Relaxed structures: CuInS2

In CuInS2, one S atom in 16 was replaced by Br, I or Bi. All runs used one cell of 32 atoms, in which the atoms and the lattice relaxed.

Br substituting for S in CuInS2 (I-42d), 1 in 16, relaxed in r2SCAN:
32
Lattice="5.5628 5.5673 0.0153 -5.5628 5.5673 -0.0153 0.0306 -5.5673 11.2741" pbc="T T T"
Cu -0.005 11.118 0.009
S -1.172 7.011 1.35
S -1.269 1.394 1.365
S -4.362 4.126 1.354
S 1.239 4.214 1.368
Cu -0.287 3.051 2.558
In -2.603 5.392 2.6
In 2.771 5.578 2.816
Cu 0.037 8.32 2.813
Br 1.402 1.427 4.232
S 4.181 3.999 4.172
S 1.402 7.12 4.232
S -1.377 3.999 4.291
Cu -2.795 2.752 5.635
In 0.034 5.578 5.648
In -0.155 -0.175 5.848
Cu 3.092 3.051 5.905
S 1.603 -1.442 7.094
S -1.586 1.444 7.098
S 4.074 1.394 7.099
S 1.565 4.214 7.095
In 0.065 -2.816 8.52
Cu -2.749 0.012 8.494
Cu 2.81 -0.016 8.455
In 0.011 2.8 8.468
S 1.404 1.216 9.811
S -1.364 -1.254 9.861
S -4.132 1.216 9.911
S -1.364 4.358 9.861
Cu 0.021 0.012 11.228
In 2.769 2.751 11.217
In -2.739 2.8 11.254

Br substituting for S in CuInS2 (I-42d), 1 in 16, relaxed in PBEsol:
32
Lattice="5.5202 5.5266 0.0103 -5.5202 5.5266 -0.0103 0.0206 -5.5266 11.1729" pbc="T T T"
Cu -0.004 11.037 0.008
S -4.35 4.098 1.348
S -1.136 6.963 1.335
S -1.232 1.377 1.358
S 1.205 4.18 1.355
Cu -0.253 2.992 2.571
In -2.588 5.365 2.584
In 2.746 5.538 2.787
Cu 0.035 8.264 2.789
S 4.147 3.949 4.129
Br 1.388 1.479 4.192
S 1.388 7.091 4.192
S -1.372 3.949 4.255
Cu -2.779 2.737 5.585
In 0.03 5.538 5.598
In -0.157 -0.161 5.791
Cu 3.029 2.992 5.813
S 1.605 -1.429 7.026
S -1.609 1.436 7.039
S 4.008 1.377 7.027
S 1.57 4.18 7.03
In 0.049 -2.792 8.437
Cu -2.74 0.01 8.418
Cu 2.779 -0.016 8.377
In 0.006 2.777 8.394
S 1.39 1.184 9.726
S -1.362 -1.216 9.774
S -4.114 1.184 9.821
S -1.362 4.347 9.774
Cu 0.016 0.01 11.13
In 2.747 2.735 11.121
In -2.73 2.777 11.153

Br substituting for S in CuInS2 (I-42d), 1 in 16, relaxed in r2SCAN+SOC:
32
Lattice="5.5622 5.5663 0.0155 -5.5622 5.5663 -0.0155 0.031 -5.5663 11.2711" pbc="T T T"
Cu -0.006 11.118 0.008
S -1.27 1.394 1.364
S -4.361 4.125 1.352
S 1.24 4.214 1.367
S -1.173 7.009 1.351
Cu -0.287 3.052 2.557
In -2.603 5.39 2.599
In 2.771 5.577 2.815
Cu 0.038 8.319 2.812
Br 1.402 1.426 4.231
S 4.181 3.999 4.171
S 1.402 7.118 4.231
S -1.377 3.999 4.29
Cu -2.796 2.752 5.634
In 0.034 5.577 5.646
In -0.155 -0.176 5.846
Cu 3.092 3.052 5.904
S 1.603 -1.441 7.094
S -1.584 1.443 7.095
S 4.075 1.394 7.097
S 1.564 4.214 7.094
In 0.066 -2.816 8.518
Cu -2.747 0.011 8.49
Cu 2.81 -0.015 8.453
In 0.011 2.798 8.465
S 1.404 1.216 9.809
S -1.363 -1.254 9.858
S -4.131 1.216 9.908
S -1.363 4.356 9.858
Cu 0.02 0.011 11.226
In 2.769 2.75 11.214
In -2.738 2.798 11.251

I substituting for S in CuInS2 (I-42d), 1 in 16, relaxed in r2SCAN:
32
Lattice="5.5698 5.5882 0.0241 -5.5698 5.5882 -0.0241 0.0484 -5.5882 11.3025" pbc="T T T"
In 2.798 2.833 0.014
Cu 5.552 5.576 0.046
S -1.293 1.418 1.35
S -4.379 4.12 1.326
S -1.163 7.052 1.336
S 1.224 4.258 1.358
In -2.515 5.309 2.505
Cu -0.283 3.058 2.573
In 2.773 5.605 2.816
Cu 0.042 8.343 2.82
I 1.411 1.462 4.244
S 4.192 4.022 4.165
S 1.411 7.149 4.244
S -1.371 4.022 4.324
Cu -2.791 2.754 5.645
In 0.049 5.605 5.673
Cu 3.104 3.058 5.916
In -0.233 -0.28 5.96
S 1.631 -1.468 7.139
S 4.114 1.418 7.139
S -1.586 1.464 7.129
S 1.598 4.258 7.131
Cu -2.736 0.029 8.537
Cu 2.839 -0.013 8.467
In 0.024 2.833 8.475
In 0.097 -2.836 8.571
S 1.414 1.229 9.804
S -1.35 -1.261 9.884
S -1.35 4.386 9.884
S -4.114 1.229 9.963
Cu 0.036 0.029 11.23
In 2.773 2.752 11.221

I substituting for S in CuInS2 (I-42d), 1 in 16, relaxed in PBEsol:
32
Lattice="5.5282 5.5449 0.0232 -5.5282 5.5449 -0.0232 0.0466 -5.5449 11.2039" pbc="T T T"
In 2.772 2.809 0.012
Cu 5.51 5.532 0.043
S -1.258 1.402 1.34
S -4.374 4.089 1.317
S 1.19 4.226 1.345
S -1.132 7 1.325
In -2.512 5.279 2.489
Cu -0.254 3.004 2.572
In 2.751 5.56 2.793
Cu 0.039 8.277 2.799
S 4.165 3.971 4.133
I 1.4 1.503 4.207
S 1.4 7.119 4.207
S -1.366 3.971 4.281
Cu -2.768 2.732 5.592
In 0.048 5.56 5.622
Cu 3.053 3.004 5.842
In -0.217 -0.265 5.902
S 1.645 -1.456 7.074
S 4.057 1.402 7.075
S -1.598 1.455 7.066
S 1.609 4.226 7.069
Cu 2.817 -0.013 8.395
In 0.027 2.809 8.402
In 0.089 -2.811 8.492
Cu -2.719 0.029 8.461
S 1.406 1.195 9.723
S -1.341 -1.221 9.798
S -1.341 4.371 9.798
S -4.088 1.195 9.873
Cu 0.036 0.029 11.135
In 2.756 2.734 11.127

I substituting for S in CuInS2 (I-42d), 1 in 16, relaxed in r2SCAN+SOC:
32
Lattice="5.5687 5.5872 0.0236 -5.5687 5.5872 -0.0236 0.0473 -5.5872 11.3009" pbc="T T T"
In 2.798 2.832 0.014
Cu 5.552 5.576 0.046
S -1.294 1.418 1.35
S -4.377 4.12 1.326
S -1.163 7.052 1.336
S 1.224 4.257 1.358
In -2.512 5.306 2.503
Cu -0.288 3.063 2.571
In 2.772 5.603 2.815
Cu 0.044 8.342 2.818
I 1.41 1.455 4.244
S 4.191 4.021 4.162
S 1.41 7.145 4.244
S -1.371 4.021 4.326
Cu -2.793 2.755 5.645
In 0.048 5.603 5.673
Cu 3.108 3.063 5.917
In -0.237 -0.282 5.961
S 1.628 -1.467 7.138
S 4.114 1.418 7.138
S -1.586 1.464 7.128
S 1.596 4.257 7.129
Cu -2.736 0.028 8.536
Cu 2.837 -0.012 8.466
In 0.022 2.832 8.474
In 0.096 -2.836 8.57
S 1.413 1.229 9.803
S -1.351 -1.262 9.882
S -1.351 4.385 9.882
S -4.114 1.229 9.962
Cu 0.034 0.028 11.229
In 2.771 2.752 11.218

Bi substituting for S in CuInS2 (I-42d), 1 in 16, relaxed in r2SCAN:
32
Lattice="5.5543 5.5619 -0.0094 -5.5543 5.5619 0.0094 -0.0187 -5.5619 11.2831" pbc="T T T"
In -2.726 8.316 0.035
Cu -0.009 11.05 0.028
S 1.275 4.258 1.31
S -1.272 1.36 1.36
S -4.326 4.063 1.372
S -1.172 6.896 1.352
Cu -0.255 3.043 2.515
In -2.822 5.538 2.743
In 2.794 5.557 2.846
Cu -0.017 8.296 2.807
Bi 1.382 1.902 4.229
S -1.435 3.996 4.225
S 4.199 3.996 4.232
S 1.382 7.08 4.229
In -0.031 5.557 5.612
In 0.031 -0.024 5.724
Cu -2.774 2.734 5.66
Cu 3.018 3.043 5.943
S 1.534 -1.499 7.095
S -1.619 1.334 7.115
S 4.035 1.36 7.097
S 1.488 4.258 7.148
Cu 2.773 -0.074 8.43
In -0.065 2.754 8.432
In 0.031 -2.843 8.537
Cu -2.809 0.015 8.578
S 1.374 1.205 9.757
S -1.405 -1.292 9.875
S -1.405 4.296 9.875
S -4.184 1.205 9.994
Cu -0.001 0.015 11.172
In 2.713 2.718 11.204

Bi substituting for S in CuInS2 (I-42d), 1 in 16, relaxed in PBEsol:
32
Lattice="5.5078 5.5151 -0.007 -5.5078 5.5151 0.007 -0.0138 -5.5151 11.2176" pbc="T T T"
In -2.707 8.246 0.038
Cu -0.012 10.954 0.026
S -1.242 1.34 1.347
S 1.232 4.227 1.298
S -4.32 4.029 1.367
S -1.141 6.837 1.351
Cu -0.27 3.02 2.481
In -2.799 5.487 2.728
In 2.765 5.506 2.833
Cu -0.017 8.221 2.794
Bi 1.372 1.922 4.205
S -1.42 3.929 4.201
S 4.163 3.929 4.209
S 1.372 7.051 4.205
Cu -2.747 2.706 5.623
In -0.021 5.506 5.577
In 0.035 -0.029 5.689
Cu 3.014 3.02 5.929
S 1.555 -1.486 7.05
S -1.623 1.322 7.065
S 3.985 1.34 7.062
S 1.512 4.227 7.112
Cu 2.756 -0.076 8.383
In -0.058 2.731 8.379
In 0.035 -2.816 8.487
Cu -2.78 0.025 8.531
S 1.37 1.172 9.697
S -1.389 -1.249 9.817
S -1.389 4.28 9.817
S -4.148 1.172 9.937
Cu 0.002 0.025 11.103
In 2.695 2.7 11.14

Bi substituting for S in CuInS2 (I-42d), 1 in 16, relaxed in r2SCAN+SOC:
32
Lattice="5.5552 5.5637 -0.009 -5.5552 5.5637 0.009 -0.018 -5.5637 11.2783" pbc="T T T"
In -2.728 8.321 0.031
Cu -0.009 11.056 0.027
S 1.275 4.256 1.313
S -1.171 6.903 1.349
S -1.271 1.362 1.361
S -4.327 4.068 1.371
Cu -0.256 3.045 2.515
In -2.808 5.532 2.733
In 2.793 5.56 2.843
Cu -0.016 8.299 2.805
Bi 1.382 1.887 4.227
S -1.434 3.997 4.226
S 4.198 3.997 4.228
S 1.382 7.084 4.227
In -0.029 5.56 5.611
In 0.017 -0.031 5.73
Cu -2.775 2.735 5.658
Cu 3.02 3.045 5.939
S 1.536 -1.496 7.093
S -1.62 1.339 7.114
S 4.035 1.362 7.093
S 1.49 4.256 7.142
Cu 2.773 -0.071 8.427
In -0.063 2.758 8.432
In 0.031 -2.843 8.532
Cu -2.809 0.012 8.573
S 1.375 1.206 9.755
S -1.405 -1.291 9.871
S -1.405 4.3 9.871
S -4.184 1.206 9.986
Cu 0 0.012 11.169
In 2.716 2.72 11.2
